Relaxed structures: C4H12F4O2Se2Sn2

Hydrostatic pressure was applied to C4H12F4O2Se2Sn2. The atoms and the lattice relaxed at each pressure.

C4H12F4O2Se2Sn2 (P-1), relaxed in r2SCAN+D3(BJ):
{"group": "P-1", "cell": {"a": 5.689, "b": 7.56, "c": 7.849, "alpha": 74.5, "beta": 73.9, "gamma": 74.78}, "sites": [["C", "2i", 0.2564, 0.5519, 0.7933], ["C", "2i", 0.346, 0.2661, 0.4375], ["F", "2i", 0.069, 0.1563, 0.908], ["F", "2i", 0.4475, 0.8335, 0.9733], ["H", "2i", 0.1461, 0.276, 0.4905], ["H", "2i", 0.1601, 0.6604, 0.8701], ["H", "2i", 0.2149, 0.4158, 0.8667], ["H", "2i", 0.2223, 0.5882, 0.6572], ["H", "2i", 0.432, 0.1393, 0.3847], ["H", "2i", 0.4375, 0.2798, 0.5366], ["O", "2i", 0.271, 0.6584, 0.3382], ["Se", "2i", 0.3891, 0.4725, 0.232], ["Sn", "2i", 0.1828, 0.9496, 0.1696]]}

C4H12F4O2Se2Sn2 (P-1), relaxed in r2SCAN+D3(BJ)-ATM:
{"group": "P-1", "cell": {"a": 5.706, "b": 7.577, "c": 7.87, "alpha": 74.45, "beta": 73.94, "gamma": 74.74}, "sites": [["C", "2i", 0.257, 0.5517, 0.7931], ["C", "2i", 0.3463, 0.2669, 0.437], ["F", "2i", 0.068, 0.1564, 0.9083], ["F", "2i", 0.4471, 0.8336, 0.9733], ["H", "2i", 0.1469, 0.2771, 0.4898], ["H", "2i", 0.1611, 0.66, 0.8697], ["H", "2i", 0.2155, 0.4159, 0.8663], ["H", "2i", 0.223, 0.5883, 0.6573], ["H", "2i", 0.4318, 0.1403, 0.3845], ["H", "2i", 0.4376, 0.2804, 0.5359], ["O", "2i", 0.2716, 0.6585, 0.3375], ["Se", "2i", 0.3895, 0.4729, 0.2318], ["Sn", "2i", 0.1832, 0.9491, 0.1689]]}

C4H12F4O2Se2Sn2 (P-1), at 2 GPa, relaxed in r2SCAN+D3(BJ)-ATM:
{"group": "P-1", "cell": {"a": 5.421, "b": 7.4, "c": 7.593, "alpha": 75.35, "beta": 73.61, "gamma": 74.42}, "sites": [["C", "2i", 0.2403, 0.5518, 0.7963], ["C", "2i", 0.3617, 0.2518, 0.4366], ["F", "2i", 0.0852, 0.1518, 0.9039], ["F", "2i", 0.4563, 0.8273, 0.9765], ["H", "2i", 0.1342, 0.6582, 0.8819], ["H", "2i", 0.1561, 0.2439, 0.4845], ["H", "2i", 0.2042, 0.5919, 0.6563], ["H", "2i", 0.2048, 0.4106, 0.8654], ["H", "2i", 0.4382, 0.2757, 0.5444], ["H", "2i", 0.481, 0.1285, 0.3773], ["O", "2i", 0.2605, 0.6543, 0.3482], ["Se", "2i", 0.3894, 0.467, 0.232], ["Sn", "2i", 0.1789, 0.9515, 0.1806]]}

C4H12F4O2Se2Sn2 (P-1), at 4 GPa, relaxed in r2SCAN+D3(BJ) (doubtful: two programs disagree under rVV10):
{"group": "P-1", "cell": {"a": 5.192, "b": 7.339, "c": 7.405, "alpha": 75.11, "beta": 73.38, "gamma": 74.3}, "sites": [["C", "2i", 0.2297, 0.5547, 0.796], ["C", "2i", 0.3705, 0.2382, 0.4375], ["F", "2i", 0.0996, 0.1491, 0.9009], ["F", "2i", 0.4611, 0.822, 0.9762], ["H", "2i", 0.1165, 0.6618, 0.8833], ["H", "2i", 0.174, 0.2001, 0.4641], ["H", "2i", 0.1952, 0.5943, 0.6517], ["H", "2i", 0.1954, 0.4119, 0.8669], ["H", "2i", 0.4, 0.2749, 0.5618], ["H", "2i", 0.4613, 0.8734, 0.6173], ["O", "2i", 0.2502, 0.6466, 0.3558], ["Se", "2i", 0.3857, 0.461, 0.2329], ["Sn", "2i", 0.1786, 0.9466, 0.1892]]}

C4H12F4O2Se2Sn2 (P-1), at 4 GPa, relaxed in rVV10 (doubtful: two programs disagree under rVV10):
{"group": "P-1", "cell": {"a": 5.342, "b": 7.273, "c": 7.477, "alpha": 76.73, "beta": 72.27, "gamma": 73.71}, "sites": [["C", "2i", 0.2279, 0.5533, 0.7997], ["C", "2i", 0.3704, 0.242, 0.4387], ["F", "2i", 0.1009, 0.149, 0.8935], ["F", "2i", 0.4689, 0.8193, 0.974], ["H", "2i", 0.1163, 0.653, 0.9012], ["H", "2i", 0.1616, 0.228, 0.4864], ["H", "2i", 0.1896, 0.6042, 0.6589], ["H", "2i", 0.2002, 0.406, 0.856], ["H", "2i", 0.439, 0.2707, 0.5508], ["H", "2i", 0.4924, 0.8806, 0.6281], ["O", "2i", 0.2532, 0.6597, 0.3628], ["Se", "2i", 0.3886, 0.465, 0.2347], ["Sn", "2i", 0.174, 0.9614, 0.1885]]}

C4H12F4O2Se2Sn2 (P-1), at 4 GPa, relaxed in r2SCAN+D3(BJ)-ATM:
{"group": "P-1", "cell": {"a": 5.202, "b": 7.348, "c": 7.419, "alpha": 75.08, "beta": 73.4, "gamma": 74.32}, "sites": [["C", "2i", 0.2302, 0.5546, 0.7959], ["C", "2i", 0.3703, 0.2386, 0.4373], ["F", "2i", 0.0989, 0.1493, 0.9012], ["F", "2i", 0.4609, 0.8222, 0.9762], ["H", "2i", 0.1172, 0.6616, 0.883], ["H", "2i", 0.174, 0.2008, 0.4639], ["H", "2i", 0.1957, 0.5941, 0.6518], ["H", "2i", 0.1958, 0.4119, 0.8668], ["H", "2i", 0.4002, 0.2751, 0.5614], ["H", "2i", 0.4624, 0.873, 0.6173], ["O", "2i", 0.2506, 0.6465, 0.3553], ["Se", "2i", 0.386, 0.4611, 0.2329], ["Sn", "2i", 0.1787, 0.9463, 0.1887]]}

C4H12F4O2Se2Sn2 (P-1), at 8 GPa, relaxed in r2SCAN+D3(BJ) (doubtful: two programs disagree under rVV10):
{"group": "P-1", "cell": {"a": 4.976, "b": 7.178, "c": 7.27, "alpha": 75.05, "beta": 73.38, "gamma": 72.9}, "sites": [["C", "2i", 0.2201, 0.798, 0.5572], ["C", "2i", 0.3775, 0.4432, 0.2307], ["F", "2i", 0.1122, 0.8967, 0.1471], ["F", "2i", 0.4652, 0.9731, 0.8169], ["H", "2i", 0.0988, 0.8887, 0.6653], ["H", "2i", 0.1855, 0.6489, 0.5968], ["H", "2i", 0.1899, 0.8703, 0.4123], ["H", "2i", 0.1985, 0.4508, 0.171], ["H", "2i", 0.3608, 0.5795, 0.2749], ["H", "2i", 0.4185, 0.6024, 0.8699], ["O", "2i", 0.2395, 0.3643, 0.644], ["Se", "2i", 0.3804, 0.2349, 0.4572], ["Sn", "2i", 0.1769, 0.198, 0.9446]]}

C4H12F4O2Se2Sn2 (P-1), at 8 GPa, relaxed in rVV10 (doubtful: two programs disagree under rVV10):
{"group": "P-1", "cell": {"a": 5.017, "b": 7.271, "c": 7.303, "alpha": 75.64, "beta": 73.17, "gamma": 72.26}, "sites": [["C", "2i", 0.2141, 0.799, 0.5589], ["C", "2i", 0.3796, 0.4428, 0.2284], ["F", "2i", 0.1202, 0.8907, 0.1475], ["F", "2i", 0.4709, 0.9688, 0.8118], ["H", "2i", 0.0926, 0.8949, 0.6642], ["H", "2i", 0.1804, 0.6512, 0.6023], ["H", "2i", 0.1861, 0.8648, 0.4128], ["H", "2i", 0.1995, 0.4503, 0.1701], ["H", "2i", 0.3618, 0.5793, 0.272], ["H", "2i", 0.4156, 0.6058, 0.8723], ["O", "2i", 0.2415, 0.3703, 0.6472], ["Se", "2i", 0.3814, 0.2363, 0.4574], ["Sn", "2i", 0.1778, 0.1982, 0.948]]}

C4H12F4O2Se2Sn2 (P-1), at 8 GPa, relaxed in r2SCAN+D3(BJ)-ATM:
{"group": "P-1", "cell": {"a": 4.983, "b": 7.191, "c": 7.277, "alpha": 75.05, "beta": 73.43, "gamma": 72.93}, "sites": [["C", "2i", 0.2201, 0.7978, 0.5571], ["C", "2i", 0.3773, 0.4431, 0.231], ["F", "2i", 0.112, 0.8969, 0.1471], ["F", "2i", 0.465, 0.9733, 0.8168], ["H", "2i", 0.0989, 0.8882, 0.6653], ["H", "2i", 0.1856, 0.649, 0.5966], ["H", "2i", 0.1897, 0.8701, 0.4124], ["H", "2i", 0.1983, 0.4507, 0.1716], ["H", "2i", 0.3608, 0.579, 0.2754], ["H", "2i", 0.4191, 0.6021, 0.8697], ["O", "2i", 0.2401, 0.3639, 0.6438], ["Se", "2i", 0.381, 0.2349, 0.4572], ["Sn", "2i", 0.1772, 0.1976, 0.9443]]}
